Monoclinic GeTiO3 from first principles

GeTiO3 was built from SnTiO3 (P21/m) by replacing Sn by Ge.

The geometry is from r2SCAN+rVV10 (our DFT code, 500 eV cutoff) under symmetry constraints. Single-point runs followed with the hybrid HSE06 (VASP). Values from rVV10 (our DFT code) follow a separate relaxation.

Computing times, on virtual CPUs of a shared AMD EPYC server
Method | k-points | One run
r2SCAN+rVV10 (our DFT code) | 5×7×4 | 48 s on 1 CPU
rVV10 (our DFT code) | 5×7×4 | 37 s on 1 CPU
HLE17 (VASP) | 5×7×4 | not given
r2SCAN+rVV10 (VASP, second run) | 5×7×4 | not given
HSE03 (our DFT code) | 3×4×3 | 61 s on 1 CPU
HSE06 (VASP) | 3×4×3 | not given
HSE06+BSE (VASP) | 6×9×5 | not given
One run is the wall time to compute the 10-atom cell from scratch, at fixed geometry with those k-points, plus any analysis of its bands, orbitals and charges, which differs between methods. The time of a method with +BSE in its name includes its semilocal bands and screening, but not the run whose gap it borrows.

The crystal is monoclinic (P21/m). Its primitive cell in JSON:
{"lattice_angstrom": [[-2.4106, 5.6686, 0.0], [0.0, 0.0, 3.4911], [6.8247, -0.2834, 0.0]], "species": ["O", "O", "O", "O", "O", "O", "Ti", "Ti", "Ge", "Ge"], "fractional": [[0.0885, 0.75, 0.9275], [0.9115, 0.25, 0.0725], [0.2895, 0.75, 0.4047], [0.7105, 0.25, 0.5953], [0.7811, 0.75, 0.3119], [0.2189, 0.25, 0.6881], [0.9946, 0.75, 0.1878], [0.0054, 0.25, 0.8122], [0.4139, 0.75, 0.7036], [0.5861, 0.25, 0.2964]]}

Property | Method and value
Band gap (eV) | r2SCAN+rVV10 gives 2.47, HSE06 gives 3.41, rVV10 gives 2.28
Formation energy (eV/atom) | r2SCAN+rVV10 gives −2.429, rVV10 gives −2.421
Volume per atom (Å³) | r2SCAN+rVV10 gives 13.27, rVV10 gives 13.93
Harmonic-mean hole mass (m_e) | rVV10 gives 1.30

In r2SCAN+rVV10 the gap is direct; the valence edge is mainly O p and Ge s; the conduction edge is mainly Ti d. HLE17 in the program VASP disagrees on the harmonic-mean hole mass, giving 1.64 m_e. Excitons were added by the Bethe-Salpeter equation (HSE06+BSE, in VASP), on r2SCAN bands moved rigidly to the gap of HSE06. In tests, such excitons' binding energies lay 10 to 90% above those of published calculations. The ions are held still. In a polar crystal their screening weakens the real binding, at times severalfold if it is well under 1 eV. The equation's k-mesh and limited bands can put its refractive index 5% off, or 10% near the absorption edge. HSE06's gap is often 1 to 3 eV too narrow in a wide-gap crystal, and about 1 eV in a thin film, which puts the excitons too low by as much, and an index up to 15% too high. In HSE06+BSE, the lowest direct exciton's binding energy is 0.48 eV, the lowest bright exciton's energy is 2.93 eV and the mean refractive index at 589 nm is 2.44. The binding energy counts from the smallest direct gap, and that exciton is bright.

At 0 K, r2SCAN+rVV10 finds it unstable, with imaginary vibration at the zone centre (down to 79i cm⁻¹).